Relaxed structures: SrZrO2S

In SrZrO2S, every S atom was replaced by Se or Te. Each began in the structure of SrZrO2S, and the atoms and the lattice relaxed within its symmetry.

SrZrO2S (P4mm), relaxed in PBEsol (Quantum ESPRESSO):
{"group": "P4mm", "cell": {"a": 3.974, "c": 5.7}, "sites": [["O", "2c", 0, 0.5, 0.2745], ["S", "1b", 0.5, 0.5, 0.8002], ["Sr", "1a", 0, 0, 0.9976], ["Zr", "1b", 0.5, 0.5, 0.3705]]}

SrZrO2S (P4mm), relaxed in WC (GPAW):
{"group": "P4mm", "cell": {"a": 3.975, "c": 5.698}, "sites": [["O", "2c", 0, 0.5, 0.2756], ["S", "1b", 0.5, 0.5, 0.7999], ["Sr", "1a", 0, 0, 0.9963], ["Zr", "1b", 0.5, 0.5, 0.37]]}

SrZrO2S (P4mm), relaxed in rSCAN (VASP):
{"group": "P4mm", "cell": {"a": 3.987, "c": 5.806}, "sites": [["O", "2c", 0, 0.5, 0.2755], ["S", "1b", 0.5, 0.5, 0.7952], ["Sr", "1a", 0, 0, 0.9987], ["Zr", "1b", 0.5, 0.5, 0.3725]]}

SrZrO2Se (P4mm), relaxed in PBEsol (Quantum ESPRESSO):
{"group": "P4mm", "cell": {"a": 3.993, "c": 5.963}, "sites": [["O", "2c", 0, 0.5, 0.2734], ["Se", "1b", 0.5, 0.5, 0.7948], ["Sr", "1a", 0, 0, 0.0113], ["Zr", "1b", 0.5, 0.5, 0.3644]]}

SrZrO2Se (P4mm), relaxed in rSCAN (VASP):
{"group": "P4mm", "cell": {"a": 4.009, "c": 6.068}, "sites": [["O", "2c", 0, 0.5, 0.2744], ["Se", "1b", 0.5, 0.5, 0.7902], ["Sr", "1a", 0, 0, 0.0119], ["Zr", "1b", 0.5, 0.5, 0.3664]]}

SrZrO2Te (P4mm), relaxed in PBEsol (Quantum ESPRESSO):
{"group": "P4mm", "cell": {"a": 4.05, "c": 6.373}, "sites": [["O", "2c", 0, 0.5, 0.273], ["Sr", "1a", 0, 0, 0.0343], ["Te", "1b", 0.5, 0.5, 0.7858], ["Zr", "1b", 0.5, 0.5, 0.3513]]}

SrZrO2Te (P4mm), relaxed in WC (GPAW):
{"group": "P4mm", "cell": {"a": 4.049, "c": 6.385}, "sites": [["O", "2c", 0, 0.5, 0.2738], ["Sr", "1a", 0, 0, 0.0336], ["Te", "1b", 0.5, 0.5, 0.7846], ["Zr", "1b", 0.5, 0.5, 0.3514]]}

SrZrO2Te (P4mm), relaxed in rSCAN (VASP):
{"group": "P4mm", "cell": {"a": 4.067, "c": 6.489}, "sites": [["O", "2c", 0, 0.5, 0.2735], ["Sr", "1a", 0, 0, 0.0347], ["Te", "1b", 0.5, 0.5, 0.7816], ["Zr", "1b", 0.5, 0.5, 0.3539]]}
